Crystal record: Cs2YScS4 (P-3m1)

The starting structure is a calculated one from the Open Quantum Materials Database.

Structure relaxed by r2SCAN in the program VASP. Also run on that structure: G0W0@r2SCAN (VASP).

Computing times, on virtual CPUs of a shared Intel Xeon server
Method | k-points | One run
r2SCAN (VASP) | 8×8×2 | not given
TPSS (Quantum ESPRESSO) | 8×8×2 | 12 min on 2 CPUs
MS-PBEl (VASP) | 8×8×2 | not given
HSE06 (Quantum ESPRESSO) | 4×4×1 | 8.4 min on 2 CPUs
HSE03 (VASP) | 4×4×1 | not given
G0W0@r2SCAN (VASP) | 5×5×1 | not given
evGW@r2SCAN (VASP) | 4×4×1 | not given
G0W0+BSE (VASP) | 8×8×2 | not given
One run is the wall time to compute the 8-atom cell from scratch, at fixed geometry with those k-points, plus any analysis of its bands, orbitals and charges, which differs between methods. The time of a method with +BSE in its name includes its semilocal bands and screening, but not the run whose gap it borrows.

The G0W0@r2SCAN k-mesh misses a band edge, which was reached by a step of 0.09 eV along the r2SCAN bands. The formation energy's elemental references include the S8 molecule. For the thermal conductivity, force constants were fitted to randomly displaced supercells, with k-meshes of their own, for the phonons' Boltzmann equation with three-phonon, four-phonon and isotope scattering. The crystal is perfect, ordered and at its 0 K volume, and conduction and scattering by electrons are left out. With r2SCAN or PBEsol, half of about 90 measured crystals came within a fifth and nine in ten within a factor of 2, not counting the softest and most anharmonic, for which no value is given. Where no program gave Born charges under r2SCAN, PBEsol's were used, which in eleven tests changed a value by up to 4%. A random alloy can conduct several times less than an ordered one, and tens of times less if its masses differ widely. A learned potential lacks long-range dipole forces, and is typically 10 to 25% from DFT.

data_Cs2YScS4
_symmetry_space_group_name_H-M 'P-3m1'
_symmetry_Int_Tables_number 164
_cell_length_a 3.987
_cell_length_b 3.987
_cell_length_c 16.006
_cell_angle_alpha 90
_cell_angle_beta 90
_cell_angle_gamma 120
loop_
_atom_site_label
_atom_site_fract_x
_atom_site_fract_y
_atom_site_fract_z
S1 0.6667 0.3333 0.416
S2 0.6667 0.3333 0.0939
Sc1 0 0 0.5
Y1 0 0 0
Cs1 0.3333 0.6667 0.2547

At 0 K, r2SCAN finds no imaginary vibration at the zone centre.

Method | Band gap (eV) | Formation energy (eV/atom) | Volume per atom (Å³) | Mean lattice thermal conductivity at 300 K (W/(m K))
r2SCAN | 2.30 | −2.058 | 27.55 | 3.60
G0W0@r2SCAN | 3.59 | n/a | n/a | n/a

In r2SCAN the gap is indirect; the valence edge is mainly S p. evGW@r2SCAN tends to overestimate gaps. The self-consistent evGW@r2SCAN in the program VASP gives a band gap of 4.06 eV. The machine-learned potential PET-OMat-S disagrees on the mean lattice thermal conductivity at 300 K, giving 2.68 W/(m K). Excitons were added by the Bethe-Salpeter equation (G0W0+BSE, in VASP), on r2SCAN bands moved rigidly to the gap of G0W0@r2SCAN. In tests, such excitons' binding energies lay 10 to 90% above those of published calculations. The ions are held still. In a polar crystal their screening weakens the real binding, at times severalfold if it is well under 1 eV. The equation's k-mesh and limited bands can put its refractive index 5% off, or 10% near the absorption edge. Too narrow a borrowed gap puts the excitons too low by as much, and an index too high. In G0W0+BSE, the lowest direct exciton's binding energy is 0.73 eV, the lowest bright exciton's energy is 3.46 eV and the mean refractive index at 589 nm is 2.33. The binding energy counts from the smallest direct gap, and that exciton is bright.